Relaxed structures: TaMoN2

Hydrostatic pressure was applied to TaMoN2. The atoms and the lattice relaxed at each pressure.

TaMoN2 (P-6m2), at 2 GPa, relaxed in PBE (Quantum ESPRESSO):
{"group": "P-6m2", "cell": {"a": 2.908, "c": 11.366}, "sites": [["Mo", "2h", "1/3", "2/3", 0.1212], ["N", "1d", "1/3", "2/3", 0.5], ["N", "1e", "2/3", "1/3", 0], ["N", "2g", 0, 0, 0.2452], ["Ta", "2i", "2/3", "1/3", 0.3709]]}

TaMoN2 (P-6m2), at 4 GPa, relaxed in PBE (Quantum ESPRESSO):
{"group": "P-6m2", "cell": {"a": 2.902, "c": 11.35}, "sites": [["Mo", "2h", "1/3", "2/3", 0.1213], ["N", "1d", "1/3", "2/3", 0.5], ["N", "1e", "2/3", "1/3", 0], ["N", "2g", 0, 0, 0.2451], ["Ta", "2i", "2/3", "1/3", 0.371]]}

TaMoN2 (P-6m2), at 6 GPa, relaxed in PBE (Quantum ESPRESSO):
{"group": "P-6m2", "cell": {"a": 2.896, "c": 11.334}, "sites": [["Mo", "2h", "1/3", "2/3", 0.1213], ["N", "1d", "1/3", "2/3", 0.5], ["N", "1e", "2/3", "1/3", 0], ["N", "2g", 0, 0, 0.2451], ["Ta", "2i", "2/3", "1/3", 0.371]]}
